Computed properties of GaPOS3 (P1)

The starting structure is a calculated one from the Open Quantum Materials Database.

Method
r2SCAN: meta-GGA DFT (our DFT code), gave the structure
G0W0@HSE06: many-body GW (VASP), at the r2SCAN geometry
PBEsol: plane-wave DFT (our DFT code), relaxed for itself

Computing times, on virtual CPUs of a shared AMD EPYC server
Method | k-points | One run
r2SCAN (our DFT code) | 6×6×7 | 95 s on 1 CPU
PBEsol (our DFT code) | 6×6×7 | 69 s on 1 CPU
r2SCAN+rVV10 (our DFT code) | 6×6×7 | 1.9 min on 2 CPUs
mTASK (VASP) | 6×6×7 | not given
DD-r2SCANH (VASP) | 3×3×4 | not given
HSE06 (VASP) | 3×3×4 | not given
G0W0@HSE06 (VASP) | 3×3×3 | not given
evGW@r2SCAN (VASP) | 3×3×3 | not given
G0W0+BSE (VASP) | 5×5×5 | not given
One run is the wall time to compute the 6-atom cell from scratch, at fixed geometry with those k-points, plus any analysis of its bands, orbitals and charges, which differs between methods. One run of DD-r2SCANH (VASP) leaves out the run for its permittivity. The time of a method with +BSE in its name includes its semilocal bands and screening, but not the run whose gap it borrows.

The G0W0@HSE06 k-mesh misses a band edge, which was reached by a step of 0.20 eV along the r2SCAN bands. The formation energy's elemental references include orthorhombic P and the S8 molecule.

Structure
The crystal is triclinic (P1). Its primitive cell in POSCAR format:
GaPOS3
1.0
0.1189 -0.0134 -5.2635
-5.6792 -0.0008 0.0117
2.7827 4.2388 2.4316
O P S Ga
1 1 3 1
Direct
0.8594 0.0142 0.2629
0.7668 0.2416 0.4812
0.1233 0.5995 0.7811
0.4219 0.3536 0.2603
0.6337 0.1063 0.6972
0.9995 0.0006 0.9973

Ga has 1 O at 1.90 and 3 S at 2.26 to 2.29 Å; P has 1 O at 1.54 and 3 S at 2.04 to 2.06 Å.

Stability
At 0 K, r2SCAN finds no imaginary vibration at the zone centre.

Properties
Band gap (eV): r2SCAN gives 3.36, G0W0@HSE06 gives 5.21, PBEsol gives 2.83
Formation energy (eV/atom): r2SCAN gives −0.929, PBEsol gives −0.830
Volume per atom (Å³): r2SCAN gives 21.08, PBEsol gives 20.54
Mean static permittivity: r2SCAN gives 7.1, PBEsol gives 7.9
Bulk modulus (GPa): PBEsol gives 26
Long-wavelength refractive index: r2SCAN gives 2.10, PBEsol gives 2.23

In r2SCAN the gap is indirect; the valence edge is mainly S p. evGW@r2SCAN tends to overestimate gaps. The self-consistent evGW@r2SCAN in the program VASP gives a band gap of 5.42 eV. Excitons were added by the Bethe-Salpeter equation (G0W0+BSE, in VASP), on PBEsol bands moved rigidly to the gap of G0W0@HSE06. In tests, such excitons' binding energies lay up to 35% above those of published calculations. The ions are held still. In a polar crystal their screening weakens the real binding, at times severalfold if it is well under 1 eV. The equation's k-mesh and limited bands can put its refractive index 5% off, or 10% near the absorption edge. Too narrow a borrowed gap puts the excitons too low by as much, and an index too high. In G0W0+BSE, the lowest direct exciton's binding energy is 0.61 eV, the lowest bright exciton's energy is 4.79 eV and the mean refractive index at 589 nm is 2.22. The binding energy counts from the smallest direct gap, and that exciton is dark or weak.